Cubic RbKNaCuF6 from first principles

RbKNaCuF6 was modelled from K2NaCuF6 (Fm-3m) by replacing 50% of the K by Rb in an ordered pattern.

GPAW relaxed the cell in PBEsol, with GPAW's PBE PAW data sets, plane waves to 600 eV, Gaussian smearing of 0.02 eV. That geometry also served for the hybrid HSE06 (Quantum ESPRESSO) and r2SCAN+SOC (VASP).

Computing times, on virtual CPUs of a shared Intel Xeon server
Method | k-points | One run
PBEsol (GPAW) | 5×5×5 | 3.6 min on 2 CPUs
r2SCAN (VASP) | 5×5×5 | not given
r2SCAN+SOC (VASP) | 5×5×5 | not given
HSE06 (Quantum ESPRESSO) | 3×3×3 | not given
DD-RSH-CAM (VASP) | 3×3×3 | not given
PBEsol+DMFT (w2dynamics) | 10×10×10 | not given
One run is the wall time to compute the 10-atom cell from scratch, at fixed geometry with those k-points, plus any analysis of its bands, orbitals and charges, which differs between methods. One run of DD-RSH-CAM (VASP) leaves out the run for its permittivity. DMFT's k-points and times are for primitive cells, which can have fewer atoms, and one run covers its bands and all the iterations of its loop.

The HSE06 k-mesh misses a band edge, which was reached by a step of 0.13 eV along the PBEsol bands. Bulk RbKNaCuF6 was computed with parallel spins. At its relaxed geometry under PBEsol, one antiparallel start ends within 15 meV per magnetic atom, so the true order is left open. A review of the runs doubts the band gap from PBEsol+DMFT (w2dynamics), as the result may have an error that comes from the set-up or the analysis.

The crystal is cubic (F-43m). Its primitive cell in POSCAR format:
RbKNaCuF6
1.0
0 4.1587 4.1587
4.1587 0 4.1587
4.1587 4.1587 0
F Na Rb K Cu
6 1 1 1 1
Direct
0.7301 0.2699 0.2699
0.2699 0.7301 0.7301
0.2699 0.7301 0.2699
0.7301 0.2699 0.7301
0.2699 0.2699 0.7301
0.7301 0.7301 0.2699
0 0 0
0.25 0.25 0.25
0.75 0.75 0.75
0.5 0.5 0.5

Method | Band gap (eV) | Formation energy (eV/atom) | Spin moment per atom (μB) | Volume per atom (Å³)
PBEsol | 0.95 | −2.288 | 0.20 | 14.38
HSE06 | 3.61 | n/a | 0.20 | n/a
r2SCAN+SOC | 1.89 | n/a | 0.20 | n/a

In PBEsol the valence edge is mainly F p and Cu d; the conduction edge is mainly Cu d and F p. The hybrid DD-RSH-CAM in the program VASP disagrees on the band gap, giving 8.81 eV. Local-orbital LDA+U in the program SIESTA disagrees on the volume per atom, giving 13.12 Å³. Dynamical mean-field theory (PBEsol+DMFT in w2dynamics; U = 9.4 eV and J = 0.98 eV on Cu d; a static U of 12 eV on F p) describes the paramagnet at 600 K. Such results depend on U and J, and a gap is typically 0.6 eV off. The paramagnet is an insulator, whose states are 45% Cu d just below the gap and 90% just above. It has a gap of about 4.8 eV and unscreened d moments of up to 1.8 μB.

At 0 K, PBEsol finds no imaginary vibration at the zone centre.